Relaxed structures: InGa2BN4

In InGa2BN4, every In atom was replaced by Al, Sc or As. Each began in the structure of InGa2BN4, and the atoms and the lattice relaxed within its symmetry.

InGa2BN4 (Pm), unstable to distortion according to a learned potential, relaxed in PBE (VASP):
{"group": "Pm", "cell": {"a": 5.141, "b": 3.181, "c": 5.494, "beta": 90.97}, "sites": [["B", "1b", 0.487, 0.5, 0.8497], ["Ga", "1a", 0.0118, 0, 0.6758], ["Ga", "1a", 0.4956, 0, 0.3402], ["In", "1b", 0.9919, 0.5, 0.1453], ["N", "1a", 0.1253, 0, 0.3532], ["N", "1a", 0.6183, 0, 0.7026], ["N", "1b", 0.1907, 0.5, 0.8096], ["N", "1b", 0.5793, 0.5, 0.1236]]}

InGa2BN4 (Pm), unstable to distortion according to a learned potential, relaxed in LAK (VASP):
{"group": "Pm", "cell": {"a": 5.137, "b": 3.21, "c": 5.492, "beta": 91.38}, "sites": [["B", "1b", 0.4844, 0.5, 0.853], ["Ga", "1a", 0.014, 0, 0.674], ["Ga", "1a", 0.4959, 0, 0.3406], ["In", "1b", 0.9925, 0.5, 0.145], ["N", "1a", 0.125, 0, 0.3513], ["N", "1a", 0.6211, 0, 0.7007], ["N", "1b", 0.189, 0.5, 0.8088], ["N", "1b", 0.5782, 0.5, 0.1266]]}

AlGa2BN4 (Pm), unstable to distortion according to a learned potential, relaxed in PBE (VASP):
{"group": "Pm", "cell": {"a": 4.933, "b": 3.038, "c": 5.29, "beta": 90.18}, "sites": [["Al", "1b", 0.0007, 0.5, 0.1546], ["B", "1b", 0.4918, 0.5, 0.8472], ["Ga", "1a", 0.0054, 0, 0.678], ["Ga", "1a", 0.4995, 0, 0.3307], ["N", "1a", 0.1048, 0, 0.3283], ["N", "1a", 0.6038, 0, 0.6996], ["N", "1b", 0.1757, 0.5, 0.8414], ["N", "1b", 0.6183, 0.5, 0.1203]]}

AlGa2BN4 (Pm), unstable to distortion according to a learned potential, relaxed in LAK (VASP):
{"group": "Pm", "cell": {"a": 4.92, "b": 3.043, "c": 5.288, "beta": 90.26}, "sites": [["Al", "1b", 0.0008, 0.5, 0.1557], ["B", "1b", 0.4909, 0.5, 0.8483], ["Ga", "1a", 0.0069, 0, 0.6778], ["Ga", "1a", 0.5008, 0, 0.3289], ["N", "1a", 0.1042, 0, 0.3272], ["N", "1a", 0.6041, 0, 0.6974], ["N", "1b", 0.1733, 0.5, 0.8432], ["N", "1b", 0.6191, 0.5, 0.1215]]}

ScGa2BN4 (Pm), unstable to distortion according to a learned potential, relaxed in PBE (VASP):
{"group": "Pm", "cell": {"a": 5.055, "b": 3.166, "c": 5.45, "beta": 91.86}, "sites": [["B", "1b", 0.488, 0.5, 0.8531], ["Ga", "1a", 0.0136, 0, 0.6722], ["Ga", "1a", 0.497, 0, 0.342], ["N", "1a", 0.1125, 0, 0.3419], ["N", "1a", 0.6182, 0, 0.7095], ["N", "1b", 0.1904, 0.5, 0.8097], ["N", "1b", 0.5818, 0.5, 0.1314], ["Sc", "1b", 0.9984, 0.5, 0.1402]]}

ScGa2BN4 (Pm), unstable to distortion according to a learned potential, relaxed in LAK (VASP):
{"group": "Pm", "cell": {"a": 5.056, "b": 3.191, "c": 5.453, "beta": 92.46}, "sites": [["B", "1b", 0.4863, 0.5, 0.8569], ["Ga", "1a", 0.0146, 0, 0.6693], ["Ga", "1a", 0.4966, 0, 0.344], ["N", "1a", 0.1132, 0, 0.34], ["N", "1a", 0.6218, 0, 0.7093], ["N", "1b", 0.1902, 0.5, 0.8068], ["N", "1b", 0.5794, 0.5, 0.1358], ["Sc", "1b", 0.9978, 0.5, 0.1378]]}

AsGa2BN4 (Pm), held on the lattice of InGa2BN4, relaxed in PBE (VASP):
{"group": "Pm", "cell": {"a": 5.141, "b": 3.181, "c": 5.494, "beta": 90.97}, "sites": [["As", "1b", 0.9486, 0.5, 0.142], ["B", "1b", 0.5119, 0.5, 0.8394], ["Ga", "1a", 0.0338, 0, 0.694], ["Ga", "1a", 0.4707, 0, 0.3727], ["N", "1a", 0.0667, 0, 0.3331], ["N", "1a", 0.6471, 0, 0.7294], ["N", "1b", 0.2514, 0.5, 0.7305], ["N", "1b", 0.5698, 0.5, 0.1589]]}

AsGa2BN4 (Pm), held on the lattice of InGa2BN4, relaxed in LAK (VASP) (doubtful: this method may have relaxed the cell to another structure than the given one):
{"group": "Pm", "cell": {"a": 5.137, "b": 3.21, "c": 5.492, "beta": 91.37}, "sites": [["As", "1b", 0.9452, 0.5, 0.1578], ["B", "1b", 0.4969, 0.5, 0.764], ["Ga", "1a", 0.021, 0, 0.6881], ["Ga", "1a", 0.4757, 0, 0.3658], ["N", "1a", 0.0872, 0, 0.333], ["N", "1a", 0.6366, 0, 0.7171], ["N", "1b", 0.2301, 0.5, 0.7348], ["N", "1b", 0.6074, 0.5, 0.2394]]}
